Relaxed structures: SrGaB2O6

In SrGaB2O6, a fraction x of the O atoms was replaced by S. Every composition used one cell of 10 atoms with 6 of these sites, and the atoms and the lattice relaxed.

SrGaB2O6 (R-3), relaxed in LDA (SIESTA):
{"group": "R-3", "cell": {"a": 4.826, "c": 16.305}, "sites": [["B", "6c", 0, 0, 0.2334], ["Ga", "3b", 0, 0, 0.5], ["O", "18f", 0.0272, 0.4125, 0.9042], ["Sr", "3a", 0, 0, 0]]}

SrGaB2S2O4 (P-1), relaxed in PBEsol (our DFT code):
{"group": "P-1", "cell": {"a": 5.016, "b": 5.481, "c": 5.791, "alpha": 95.4, "beta": 101.81, "gamma": 116.85}, "sites": [["B", "2i", 0.4641, 0.3338, 0.7093], ["Ga", "1g", 0, 0.5, 0.5], ["O", "2i", 0.2086, 0.3488, 0.7295], ["O", "2i", 0.2548, 0.4643, 0.2944], ["S", "2i", 0.4443, 0.9743, 0.7136], ["Sr", "1a", 0, 0, 0]]}

SrGaB2S2O4 (P-1), relaxed in HSE06 (our DFT code):
{"group": "P-1", "cell": {"a": 5.0, "b": 5.498, "c": 5.852, "alpha": 95.15, "beta": 101.75, "gamma": 116.39}, "sites": [["B", "2i", 0.4671, 0.3358, 0.7084], ["Ga", "1g", 0, 0.5, 0.5], ["O", "2i", 0.2133, 0.353, 0.7269], ["O", "2i", 0.2531, 0.4674, 0.2948], ["S", "2i", 0.4443, 0.9761, 0.7109], ["Sr", "1a", 0, 0, 0]]}

SrGaB2S3O3 (P1), unstable to distortion according to a learned potential, relaxed in PBEsol (our DFT code):
10
Lattice="2.5333 -4.5329 -0.4578 2.9768 4.791 0.3187 -2.9906 -1.1556 5.8811" pbc="T T T"
S 2.286 0.593 1.245
S 1.958 -2.486 1.629
B 3.07 -1 1.581
O 1.862 3.386 2.085
Ga -0.165 -2.767 2.856
O 0.753 -4.309 3.73
O 0.174 -1.282 4.099
B -0.463 -0.09 4.176
S 0.701 1.476 4.406
Sr 2.191 -0.854 5.617

SrGaB2S3O3 (P1), unstable to distortion according to a learned potential, relaxed in HSE06 (our DFT code):
10
Lattice="2.5362 -4.53 -0.4649 3.0192 4.8132 0.2882 -3.0575 -1.1888 5.9601" pbc="T T T"
S 2.315 0.594 1.252
B 3.087 -1 1.582
S 1.959 -2.474 1.656
O 1.866 3.371 2.086
Ga -0.187 -2.773 2.886
O 0.726 -4.295 3.769
O 0.111 -1.293 4.137
B -0.507 -0.1 4.211
S 0.679 1.46 4.412
Sr 2.179 -0.878 5.673

SrGaB2S3O3 (P1), unstable to distortion according to a learned potential, relaxed in LDA (SIESTA):
10
Lattice="2.529 -4.5178 -0.4551 2.9578 4.7662 0.3271 -2.9676 -1.1348 5.7773" pbc="T T T"
S 2.272 0.619 1.201
S 1.954 -2.473 1.578
B 3.062 -0.977 1.559
O 1.86 3.397 2.073
Ga -0.161 -2.76 2.801
O 0.757 -4.306 3.655
O 0.187 -1.292 4.048
B -0.451 -0.096 4.117
S 0.702 1.474 4.356
Sr 2.195 -0.845 5.519

SrGaB2S5O (P1), unstable to distortion according to a learned potential, relaxed in PBEsol (our DFT code):
10
Lattice="3.0664 -4.5343 -0.1927 2.9926 4.4911 -0.2979 -3.5802 -1.551 7.0959" pbc="T T T"
S 1.512 2.974 1.745
B 2.806 -1.599 1.784
S 1.77 -0.102 1.836
S 1.703 -3.021 1.892
Ga -0.255 -3.03 3.682
O 0.362 -1.384 4.489
B -0.144 -0.166 4.735
S 1.178 -4.328 5.076
S 1.037 1.209 5.052
Sr 2.168 -1.568 6.188

SrGaB2S5O (P1), unstable to distortion according to a learned potential, relaxed in HSE06 (our DFT code):
10
Lattice="3.0984 -4.5552 -0.2018 3.0265 4.5142 -0.3267 -3.6528 -1.5736 7.2374" pbc="T T T"
B 2.875 -1.601 1.801
S 1.546 3.001 1.783
S 1.747 -2.988 1.894
S 1.834 -0.098 1.857
Ga -0.331 -3.058 3.789
O 0.288 -1.422 4.6
B -0.197 -0.201 4.814
S 1.157 -4.354 5.136
S 0.992 1.174 5.106
Sr 2.172 -1.591 6.284

SrGaB2S6 (R-3), relaxed in PBEsol (our DFT code):
{"group": "R-3", "cell": {"a": 5.883, "c": 21.02}, "sites": [["B", "6c", 0, 0, 0.2321], ["Ga", "3b", 0, 0, 0.5], ["S", "18f", 0.0165, 0.7019, 0.2357], ["Sr", "3a", 0, 0, 0]]}

SrGaB2S6 (R-3), relaxed in HSE06 (our DFT code):
{"group": "R-3", "cell": {"a": 5.933, "c": 21.195}, "sites": [["B", "6c", 0, 0, 0.232], ["Ga", "3b", 0, 0, 0.5], ["S", "18f", 0.0195, 0.6448, 0.9028], ["Sr", "3a", 0, 0, 0]]}

SrGaB2S6 (R-3), relaxed in LDA (SIESTA):
{"group": "R-3", "cell": {"a": 5.858, "c": 20.847}, "sites": [["B", "6c", 0, 0, 0.2319], ["Ga", "3b", 0, 0, 0.5], ["S", "18f", 0.0129, 0.3163, 0.2357], ["Sr", "3a", 0, 0, 0]]}
